Relaxed structures: AlNbO4

Films of AlNbO4 with (001) faces were cut to different thicknesses. Each has the bulk's composition, and bare surfaces. Indices refer to the conventional cell of the ordered crystal (P2/c). The in-plane lattice was held at the bulk's, and all atoms relaxed.

AlNbO4 (P2/c), relaxed in HSE06:
{"group": "P2/c", "cell": {"a": 4.529, "b": 5.441, "c": 4.855, "beta": 91.66}, "sites": [["Al", "2e", 0, 0.1572, 0.75], ["Nb", "2f", 0.5, 0.3119, 0.25], ["O", "4g", 0.2231, 0.1112, 0.4282], ["O", "4g", 0.2679, 0.3816, 0.9146]]}

The (001) surface of AlNbO4 (P2/c), 4.9 Å film, relaxed in HSE06:
12
Lattice="4.5306 0 0 0 5.4405 0 0 0 17.1753" pbc="T T F"
O 3.246 0.314 6.569
O 3.478 3.133 6.692
Nb 2.528 1.727 7.409
Al 4.247 4.559 7.524
O 0.837 0.716 7.973
O 1.203 3.524 8.03
O 3.174 1.916 9.145
O 3.54 4.725 9.202
Al 0.129 0.881 9.652
Nb 1.848 3.713 9.767
O 0.899 2.307 10.484
O 1.131 5.127 10.606

The (001) surface of AlNbO4 (P2/c), 4.9 Å film, relaxed in PBEsol:
12
Lattice="4.5405 0 0 0 5.4439 0 0 0 17.1753" pbc="T T F"
O 3.24 0.301 6.556
O 3.499 3.128 6.69
Nb 2.536 1.725 7.419
Al 4.261 4.565 7.516
O 0.829 0.717 7.965
O 1.216 3.522 8.004
O 3.17 1.922 9.171
O 3.558 4.727 9.21
Al 0.126 0.879 9.659
Nb 1.851 3.719 9.756
O 0.887 2.316 10.486
O 1.146 5.143 10.619

The (001) surface of AlNbO4 (P2/c), 4.9 Å film, relaxed in r2SCAN:
12
Lattice="4.5427 0 0 0 5.4512 0 0 0 17.1753" pbc="T T F"
O 3.246 0.296 6.562
O 3.508 3.132 6.693
Nb 2.536 1.725 7.409
Al 4.267 4.568 7.518
O 0.828 0.719 7.973
O 1.215 3.537 8.014
O 3.174 1.914 9.162
O 3.561 4.732 9.203
Al 0.122 0.883 9.657
Nb 1.852 3.726 9.767
O 0.881 2.319 10.483
O 1.142 5.155 10.613

The (001) surface of AlNbO4 (P2/c), 7.3 Å film, relaxed in HSE06:
18
Lattice="4.5306 0 0 0 5.4405 0 0 0 19.6071" pbc="T T F"
O 3.281 0.429 6.55
O 3.476 3.22 6.679
Nb 2.471 1.815 7.363
Al 4.354 4.635 7.466
O 0.864 0.686 8.055
O 1.197 3.46 8.114
O 3.426 4.854 9.034
O 3.226 2.039 9.071
Al 4.415 0.839 9.804
Nb 2.15 3.737 9.804
O 1.074 2.039 10.536
O 0.873 4.854 10.573
O 3.103 3.46 11.493
O 3.435 0.686 11.553
Al 4.476 4.635 12.141
Nb 1.829 1.815 12.244
O 0.823 3.22 12.928
O 1.019 0.429 13.057

The (001) surface of AlNbO4 (P2/c), 7.3 Å film, relaxed in PBEsol:
18
Lattice="4.5405 0 0 0 5.4439 0 0 0 19.6071" pbc="T T F"
O 3.297 0.429 6.54
O 3.487 3.226 6.67
Nb 2.468 1.818 7.361
Al 4.365 4.639 7.457
O 0.871 0.689 8.056
O 1.196 3.46 8.103
O 3.435 4.857 9.032
O 3.236 2.041 9.073
Al 4.425 0.835 9.804
Nb 2.155 3.729 9.804
O 1.073 2.041 10.534
O 0.874 4.857 10.575
O 3.113 3.46 11.505
O 3.438 0.689 11.551
Nb 1.842 1.818 12.246
Al 4.485 4.639 12.151
O 0.822 3.226 12.937
O 1.012 0.429 13.067

The (001) surface of AlNbO4 (P2/c), 7.3 Å film, relaxed in r2SCAN:
18
Lattice="4.5427 0 0 0 5.4512 0 0 0 19.6071" pbc="T T F"
O 3.301 0.422 6.539
O 3.496 3.229 6.672
Nb 2.477 1.815 7.356
Al 4.371 4.643 7.459
O 0.87 0.687 8.058
O 1.196 3.473 8.102
O 3.44 4.868 9.028
O 3.24 2.043 9.073
Al 4.427 0.841 9.804
Nb 2.156 3.746 9.804
O 1.071 2.043 10.535
O 0.871 4.868 10.579
O 3.442 0.687 11.549
O 3.115 3.473 11.505
Al 4.483 4.643 12.148
Nb 1.834 1.815 12.252
O 0.815 3.229 12.935
O 1.01 0.422 13.068

The (001) surface of AlNbO4 (P2/c), 9.7 Å film, relaxed in HSE06:
24
Lattice="4.5306 0 0 0 5.4405 0 0 0 22.039" pbc="T T F"
O 3.298 0.37 6.553
O 3.454 3.163 6.651
Nb 2.487 1.758 7.368
Al 4.307 4.561 7.48
O 0.88 0.586 8.092
O 1.165 3.378 8.099
O 3.246 1.975 9.042
O 3.41 4.758 9.051
Al 4.501 0.804 9.747
Nb 2.021 3.704 9.795
O 1.097 2.06 10.576
O 0.85 4.835 10.666
O 3.373 0.606 11.373
O 3.125 3.381 11.463
Nb 2.202 1.737 12.244
Al 4.253 4.637 12.292
O 0.813 0.683 12.988
O 0.977 3.465 12.997
O 3.058 2.062 13.94
O 3.343 4.855 13.947
Al 4.446 0.88 14.559
Nb 1.736 3.682 14.671
O 0.769 2.277 15.388
O 0.925 5.071 15.486

The (001) surface of AlNbO4 (P2/c), 9.7 Å film, relaxed in PBEsol:
24
Lattice="4.5405 0 0 0 5.4439 0 0 0 22.039" pbc="T T F"
O 3.319 0.371 6.541
O 3.466 3.17 6.641
Nb 2.491 1.76 7.367
Al 4.324 4.565 7.469
O 0.893 0.585 8.092
O 1.167 3.373 8.082
O 3.258 1.987 9.047
O 3.421 4.768 9.047
Al 4.51 0.802 9.75
Nb 2.029 3.701 9.79
O 1.096 2.06 10.577
O 0.85 4.834 10.674
O 3.382 0.61 11.365
O 3.136 3.384 11.462
Nb 2.203 1.742 12.249
Al 4.263 4.642 12.289
O 0.811 0.676 12.992
O 0.974 3.457 12.992
O 3.339 4.859 13.947
O 3.065 2.071 13.957
Al 4.449 0.879 14.57
Nb 1.741 3.684 14.672
O 0.766 2.274 15.398
O 0.913 5.073 15.498

The (001) surface of AlNbO4 (P2/c), 9.7 Å film, relaxed in r2SCAN:
24
Lattice="4.5427 0 0 0 5.4512 0 0 0 22.039" pbc="T T F"
O 3.324 0.362 6.54
O 3.477 3.17 6.642
Nb 2.499 1.756 7.359
Al 4.33 4.567 7.47
O 0.89 0.582 8.096
O 1.17 3.386 8.083
O 3.263 1.98 9.043
O 3.428 4.771 9.041
Al 4.512 0.805 9.748
Nb 2.031 3.715 9.791
O 1.094 2.063 10.572
O 0.851 4.848 10.673
O 3.383 0.603 11.366
O 3.14 3.388 11.467
Nb 2.204 1.737 12.248
Al 4.265 4.647 12.291
O 0.806 0.681 12.998
O 0.971 3.471 12.996
O 3.344 4.869 13.943
O 3.065 2.066 13.956
Al 4.446 0.885 14.569
Nb 1.735 3.695 14.68
O 0.757 2.281 15.397
O 0.91 5.089 15.499

The (001) surface of AlNbO4 (P2/c), 12.2 Å film, relaxed in HSE06:
30
Lattice="4.5306 0 0 0 5.4405 0 0 0 24.4709" pbc="T T F"
O 3.292 0.421 6.566
O 3.47 3.213 6.66
Nb 2.478 1.817 7.366
Al 4.328 4.614 7.481
O 0.876 0.642 8.099
O 1.18 3.431 8.11
O 3.233 2.023 9.047
O 3.423 4.808 9.052
Al 4.474 0.844 9.759
Nb 2.072 3.743 9.814
O 1.073 2.095 10.578
O 0.868 4.881 10.678
O 3.362 0.649 11.387
O 3.137 3.398 11.435
Nb 2.073 1.717 12.235
Al 4.338 4.619 12.235
O 1.009 3.398 13.035
O 0.784 0.649 13.083
O 3.278 4.881 13.793
O 3.073 2.095 13.893
Al 4.202 0.844 14.711
Nb 2.074 3.743 14.657
O 0.913 2.023 15.423
O 0.723 4.808 15.419
O 3.269 0.642 16.372
O 2.966 3.431 16.361
Al 4.348 4.614 16.99
Nb 1.668 1.817 17.105
O 0.676 3.213 17.811
O 0.854 0.421 17.905

The (001) surface of AlNbO4 (P2/c), 12.2 Å film, relaxed in PBEsol:
30
Lattice="4.5405 0 0 0 5.4439 0 0 0 24.4709" pbc="T T F"
O 3.316 0.421 6.551
O 3.485 3.218 6.646
Nb 2.482 1.818 7.361
Al 4.347 4.617 7.466
O 0.892 0.642 8.094
O 1.185 3.428 8.09
O 3.247 2.03 9.049
O 3.439 4.815 9.045
Al 4.487 0.842 9.758
Nb 2.081 3.74 9.805
O 1.072 2.1 10.572
O 0.875 4.885 10.683
O 3.374 0.65 11.38
O 3.149 3.396 11.436
Nb 2.077 1.722 12.235
Al 4.348 4.622 12.235
O 1.006 3.396 13.035
O 0.781 0.65 13.091
O 3.28 4.885 13.788
O 3.083 2.1 13.899
Al 4.208 0.842 14.713
Nb 2.073 3.74 14.665
O 0.907 2.03 15.422
O 0.716 4.815 15.426
O 3.263 0.642 16.377
O 2.97 3.428 16.381
Al 4.349 4.617 17.005
Nb 1.672 1.818 17.11
O 0.67 3.218 17.825
O 0.839 0.421 17.92

The (001) surface of AlNbO4 (P2/c), 12.2 Å film, relaxed in r2SCAN:
30
Lattice="4.5427 0 0 0 5.4512 0 0 0 24.4709" pbc="T T F"
O 3.323 0.414 6.55
O 3.497 3.221 6.647
Nb 2.493 1.816 7.354
Al 4.355 4.621 7.468
O 0.892 0.64 8.099
O 1.188 3.44 8.091
O 3.255 2.028 9.044
O 3.447 4.821 9.039
Al 4.491 0.846 9.756
Nb 2.085 3.755 9.807
O 1.073 2.101 10.57
O 0.875 4.898 10.684
O 3.377 0.647 11.378
O 3.155 3.406 11.437
Nb 2.078 1.716 12.235
Al 4.35 4.629 12.235
O 1.002 3.406 13.034
O 0.78 0.647 13.093
O 3.282 4.898 13.787
O 3.084 2.101 13.901
Al 4.208 0.846 14.715
Nb 2.072 3.755 14.664
O 0.902 2.028 15.426
O 0.71 4.821 15.432
O 3.265 0.64 16.372
O 2.969 3.44 16.38
Al 4.344 4.621 17.002
Nb 1.664 1.816 17.117
O 0.659 3.221 17.824
O 0.834 0.414 17.92
